Relaxed structures: Mg2Zn3SeTe4

In Mg2Zn3SeTe4, every Zn atom was replaced by Cd or Hg. Each began in the structure of Mg2Zn3SeTe4, and the atoms and the lattice relaxed within its symmetry.

Mg2Cd3SeTe4 (started in R3m), relaxed in vdW-DF-cx (SIESTA):
{"group": "Cm", "cell": {"a": 7.849, "b": 4.532, "c": 18.597, "beta": 98.13}, "sites": [["Cd", "2a", 0.1008, 0, 0.3001], ["Cd", "2a", 0.1981, 0.5, 0.0937], ["Cd", "2a", 0.4035, 0.5, 0.7106], ["Mg", "2a", 0.0006, 0.5, 0.506], ["Mg", "2a", 0.2969, 0, 0.8896], ["Se", "2a", 0.2498, 0, 0.7495], ["Te", "2a", 0.0496, 0, 0.1478], ["Te", "2a", 0.1475, 0.5, 0.9412], ["Te", "2a", 0.3512, 0.5, 0.5573], ["Te", "2a", 0.4522, 0, 0.3542]]}

Mg2Cd3SeTe4 (Cm), held on the lattice of Mg2Zn3SeTe4, relaxed in PBE (VASP):
{"group": "Cm", "cell": {"a": 7.607, "b": 4.392, "c": 18.221, "beta": 97.99}, "sites": [["Cd", "2a", 0.0968, 0, 0.2901], ["Cd", "2a", 0.3027, 0, 0.9088], ["Cd", "2a", 0.3999, 0.5, 0.6998], ["Mg", "2a", 0.2038, 0.5, 0.111], ["Mg", "2a", 0.4977, 0, 0.4928], ["Se", "2a", 0.2499, 0.5, 0.2494], ["Te", "2a", 0.0474, 0.5, 0.6422], ["Te", "2a", 0.1478, 0, 0.4432], ["Te", "2a", 0.3538, 0, 0.061], ["Te", "2a", 0.4503, 0.5, 0.8516]]}
